Relaxed structures: Mg3Y3RhCuZn

The Zn and Rh atoms of Mg3Y3RhCuZn were arranged in different patterns on the sites that they share. All patterns used one cell of 18 atoms with 4 of these sites, and the atoms and the lattice relaxed.

Mg3Y3RhCuZn (P-6), relaxed in r2SCAN (VASP):
{"group": "P-6", "cell": {"a": 7.577, "c": 3.906}, "sites": [["Cu", "1a", 0, 0, 0], ["Mg", "3k", 0.2446, 0.0049, 0.5], ["Rh", "1d", "1/3", "2/3", 0.5], ["Y", "3j", 0.0208, 0.5965, 0], ["Zn", "1f", "2/3", "1/3", 0.5]]}

Mg3Y3RhCuZn (P-6), relaxed in PBEsol (Quantum ESPRESSO):
{"group": "P-6", "cell": {"a": 7.506, "c": 3.86}, "sites": [["Cu", "1a", 0, 0, 0], ["Mg", "3k", 0.005, 0.2468, 0.5], ["Rh", "1f", "2/3", "1/3", 0.5], ["Y", "3j", 0.4235, 0.4019, 0], ["Zn", "1d", "1/3", "2/3", 0.5]]}

Mg3Y3RhCuZn (P-62c), relaxed in PBEsol (Quantum ESPRESSO):
{"group": "P-62c", "cell": {"a": 7.409, "c": 7.847}, "sites": [["Cu", "2a", 0, 0, 0], ["Mg", "6h", 0.006, 0.2458, 0.75], ["Rh", "2d", "1/3", "2/3", 0.75], ["Y", "6g", 0, 0.585, 0], ["Zn", "2c", "1/3", "2/3", 0.25]]}

Mg3Y3RhCuZn (P-62m), relaxed in PBEsol (Quantum ESPRESSO):
{"group": "P-62m", "cell": {"a": 7.368, "c": 7.992}, "sites": [["Cu", "2e", 0, 0, 0.2509], ["Mg", "3f", 0, 0.2427, 0], ["Mg", "3g", 0, 0.2431, 0.5], ["Rh", "2d", "1/3", "2/3", 0.5], ["Y", "6i", 0, 0.5857, 0.2655], ["Zn", "2c", "1/3", "2/3", 0]]}
